Relaxed structures: YCo2

Biaxial strain was applied to YCo2 in the (111) plane. Positive strain is tensile. The atoms and the rest of the lattice relaxed, so that the only stress is the imposed one.

YCo2 (Fd-3m), -1.6% biaxial strain in the (111) plane, spin-polarized, relaxed in PBEsol (VASP):
{"group": "R-3m", "cell": {"a": 4.9, "c": 12.403}, "sites": [["Co", "3b", 0, 0, 0.5], ["Co", "9e", 0, 0.5, 0], ["Y", "6c", 0, 0, 0.1237]]}

YCo2 (Fd-3m), -0.8% biaxial strain in the (111) plane, spin-polarized, relaxed in PBEsol (VASP):
{"group": "R-3m", "cell": {"a": 4.94, "c": 12.305}, "sites": [["Co", "3b", 0, 0, 0.5], ["Co", "9e", 0, 0.5, 0], ["Y", "6c", 0, 0, 0.1243]]}

YCo2 (Fd-3m), +0.8% biaxial strain in the (111) plane, spin-polarized, relaxed in PBEsol (VASP):
{"group": "R-3m", "cell": {"a": 5.02, "c": 12.092}, "sites": [["Co", "3b", 0, 0, 0.5], ["Co", "9e", 0, 0.5, 0], ["Y", "6c", 0, 0, 0.1256]]}

YCo2 (Fd-3m), +1.6% biaxial strain in the (111) plane, spin-polarized, relaxed in PBEsol (VASP):
{"group": "R-3m", "cell": {"a": 5.059, "c": 11.988}, "sites": [["Co", "3b", 0, 0, 0.5], ["Co", "9e", 0, 0.5, 0], ["Y", "6c", 0, 0, 0.1263]]}

YCo2 (Fd-3m), +1.6% biaxial strain in the (111) plane, other dimensions held, spin-polarized, relaxed in PBEsol (VASP):
{"group": "R-3m", "cell": {"a": 5.059, "c": 12.198}, "sites": [["Co", "3b", 0, 0, 0.5], ["Co", "9e", 0, 0.5, 0], ["Y", "6c", 0, 0, 0.1256]]}
